Relaxed structures: Ir4Pt5

One point defect at a time was put into Ir4Pt5: Pt vacancy (next to 4 Ir and 8 Pt); Pt vacancy (next to 6 Ir and 6 Pt). The perfect cell has 27 atoms. Its lattice was held, and the atoms relaxed.

Ir4Pt5 (I4/mmm), relaxed in r2SCAN+D3(BJ):
{"group": "I4/mmm", "cell": {"a": 8.25, "c": 3.874}, "sites": [["Ir", "8i", 0, 0.3415, 0], ["Pt", "2a", 0, 0, 0], ["Pt", "8h", 0.1678, 0.1678, 0.5]]}

A neutral Pt vacancy (next to 4 Ir and 8 Pt) in Ir4Pt5 (I4/mmm), 27-atom cell, relaxed in r2SCAN:
{"group": "I4/mmm", "cell": {"a": 8.286, "c": 11.666}, "sites": [["Ir", "8i", 0, 0.3421, 0], ["Ir", "16n", 0, 0.3412, 0.3313], ["Pt", "4e", 0, 0, 0.3306], ["Pt", "8h", 0.1681, 0.1681, 0.5], ["Pt", "16m", 0.1641, 0.1641, 0.16]]}

A neutral Pt vacancy (next to 4 Ir and 8 Pt) in Ir4Pt5 (I4/mmm), 27-atom cell, relaxed in PBEsol:
{"group": "I4/mmm", "cell": {"a": 8.245, "c": 11.614}, "sites": [["Ir", "8i", 0, 0.3416, 0], ["Ir", "16n", 0, 0.3405, 0.3315], ["Pt", "4e", 0, 0, 0.3306], ["Pt", "8h", 0.1681, 0.1681, 0.5], ["Pt", "16m", 0.1644, 0.1644, 0.1605]]}

A neutral Pt vacancy (next to 4 Ir and 8 Pt) in Ir4Pt5 (I4/mmm), 27-atom cell, relaxed in r2SCAN+D3(BJ):
{"group": "I4/mmm", "cell": {"a": 8.25, "c": 11.621}, "sites": [["Ir", "8i", 0, 0.3416, 0], ["Ir", "16n", 0, 0.3408, 0.3313], ["Pt", "4e", 0, 0, 0.3306], ["Pt", "8h", 0.168, 0.168, 0.5], ["Pt", "16m", 0.164, 0.164, 0.1599]]}

A neutral Pt vacancy (next to 6 Ir and 6 Pt) in Ir4Pt5 (I4/mmm), 27-atom cell, relaxed in r2SCAN:
{"group": "Fmm2", "cell": {"a": 11.666, "b": 11.718, "c": 11.718}, "sites": [["Ir", "8c", 0, 0.1672, 0.8225], ["Ir", "8c", 0, 0.1712, 0.1715], ["Ir", "16e", 0.1638, 0.1701, 0.6707], ["Ir", "16e", 0.167, 0.1703, 0.3304], ["Pt", "4a", 0, 0, 0.3356], ["Pt", "4a", 0, 0, 0.9985], ["Pt", "8c", 0, 0.1651, 0.5063], ["Pt", "8d", 0.1581, 0, 0.8238], ["Pt", "8d", 0.1615, 0, 0.5081], ["Pt", "8d", 0.1676, 0, 0.1688], ["Pt", "16e", 0.1675, 0.1663, 0.9979]]}

A neutral Pt vacancy (next to 6 Ir and 6 Pt) in Ir4Pt5 (I4/mmm), 27-atom cell, relaxed in PBEsol:
{"group": "Fmm2", "cell": {"a": 11.614, "b": 11.66, "c": 11.66}, "sites": [["Ir", "8c", 0, 0.1676, 0.8235], ["Ir", "8c", 0, 0.1708, 0.171], ["Ir", "16e", 0.1643, 0.1701, 0.6705], ["Ir", "16e", 0.167, 0.1697, 0.3307], ["Pt", "4a", 0, 0, 0.3353], ["Pt", "4a", 0, 0, 0.9984], ["Pt", "8c", 0, 0.1655, 0.5057], ["Pt", "8d", 0.1585, 0, 0.8242], ["Pt", "8d", 0.1617, 0, 0.5074], ["Pt", "8d", 0.1677, 0, 0.1687], ["Pt", "16e", 0.1673, 0.1664, 0.9982]]}

A neutral Pt vacancy (next to 6 Ir and 6 Pt) in Ir4Pt5 (I4/mmm), 27-atom cell, relaxed in r2SCAN+D3(BJ):
{"group": "Fmm2", "cell": {"a": 11.621, "b": 11.667, "c": 11.667}, "sites": [["Ir", "8c", 0, 0.1671, 0.8227], ["Ir", "8c", 0, 0.171, 0.1713], ["Ir", "16e", 0.1638, 0.1698, 0.6705], ["Ir", "16e", 0.167, 0.17, 0.3306], ["Pt", "4a", 0, 0, 0.3355], ["Pt", "4a", 0, 0, 0.9985], ["Pt", "8c", 0, 0.165, 0.5063], ["Pt", "8d", 0.1582, 0, 0.8239], ["Pt", "8d", 0.1615, 0, 0.508], ["Pt", "8d", 0.1676, 0, 0.1687], ["Pt", "16e", 0.1674, 0.1663, 0.998]]}
